Relaxed structures: MnGa2S4

In MnGa2S4, the spins of the Mn atoms were started parallel, alternating in sign from one plane of Mn to the next, or absent. The atoms, the lattice and the sizes of the moments relaxed in each state.

MnGa2S4 (I-4), spins ferromagnetic, relaxed in PBEsol (GPAW):
{"group": "I-4", "cell": {"a": 5.363, "c": 10.319}, "sites": [["Ga", "2b", 0, 0, 0.5], ["Ga", "2c", 0, 0.5, 0.25], ["Mn", "2d", 0, 0.5, 0.75], ["S", "8g", 0.2365, 0.7532, 0.1177]]}

MnGa2S4 (I-4), spins alternating (001) planes, relaxed in PBEsol (GPAW):
{"group": "I-4", "cell": {"a": 5.362, "c": 10.31}, "sites": [["Ga", "2b", 0, 0, 0.5], ["Ga", "2c", 0, 0.5, 0.25], ["Mn", "2d", 0, 0.5, 0.75], ["S", "8g", 0.2365, 0.2464, 0.1176]]}

MnGa2S4 (started in I-4), spins alternating (110) planes, relaxed in PBEsol (GPAW):
{"group": "C2", "cell": {"a": 7.578, "b": 10.321, "c": 5.354, "beta": 134.93}, "sites": [["Ga", "2a", 0, 0.5, 0], ["Ga", "2b", 0, 0.2498, 0.5], ["Mn", "2b", 0, 0.7504, 0.5], ["S", "4c", 0.2368, 0.1177, 0.4831], ["S", "4c", 0.2466, 0.8822, 0.0102]]}

MnGa2S4 (started in I-4), spins alternating (101) planes, relaxed in PBEsol (GPAW):
14
Lattice="2.2408 -4.8648 -0.001 -6.4014 -0.0048 0.0091 1.9245 -2.0633 -9.5016" pbc="T T T"
S -1.237 -5.074 -8.889
Ga 0.963 -5.456 -8.311
S 2.024 -3.468 -7.818
Ga -2.237 -3.984 -7.12
S -1.279 -1.988 -6.475
Mn 0.965 -2.505 -5.938
S -2.057 -5.4 -5.308
S 1.001 -4.04 -4.142
Ga -3.2 -4.427 -3.556
S -2.139 -2.439 -3.062
Ga 0.002 -2.95 -2.373
S -5.442 -0.959 -1.72
Mn -3.198 -1.475 -1.182
S 0.181 -4.366 -0.561

MnGa2S4 (I-4), no spin, relaxed in PBEsol (GPAW):
{"group": "I-4", "cell": {"a": 5.178, "c": 10.439}, "sites": [["Ga", "2b", 0, 0, 0.5], ["Ga", "2c", 0, 0.5, 0.25], ["Mn", "2d", 0, 0.5, 0.75], ["S", "8g", 0.218, 0.2524, 0.8742]]}
